Relaxed structures: Ta3Au

In Ta3Au, every Au atom was replaced by Cu, Pd or Ag. Each began in the structure of Ta3Au, and the atoms and the lattice relaxed within its symmetry.

Ta3Cu (Pm-3n), relaxed in LDA (GPAW):
{"group": "Pm-3n", "cell": {"a": 5.024}, "sites": [["Cu", "2a", 0, 0, 0], ["Ta", "6c", 0, 0.5, 0.25]]}

Ta3Pd (Pm-3n), relaxed in LDA (GPAW):
{"group": "Pm-3n", "cell": {"a": 5.093}, "sites": [["Pd", "2a", 0, 0, 0], ["Ta", "6c", 0, 0.5, 0.25]]}

Ta3Cu (Pm-3n), held on the lattice of Ta3Au, relaxed in r2SCAN (VASP):
{"group": "Pm-3n", "cell": {"a": 5.214}, "sites": [["Cu", "2a", 0, 0, 0], ["Ta", "6c", 0, 0.5, 0.25]]}

Ta3Cu (Pm-3n), held on the lattice of Ta3Au, relaxed in PBEsol (VASP):
{"group": "Pm-3n", "cell": {"a": 5.176}, "sites": [["Cu", "2a", 0, 0, 0], ["Ta", "6c", 0, 0.5, 0.25]]}

Ta3Cu (Pm-3n), held on the lattice of Ta3Au, relaxed in LDA (GPAW):
{"group": "Pm-3n", "cell": {"a": 5.142}, "sites": [["Cu", "2a", 0, 0, 0], ["Ta", "6c", 0, 0.5, 0.25]]}
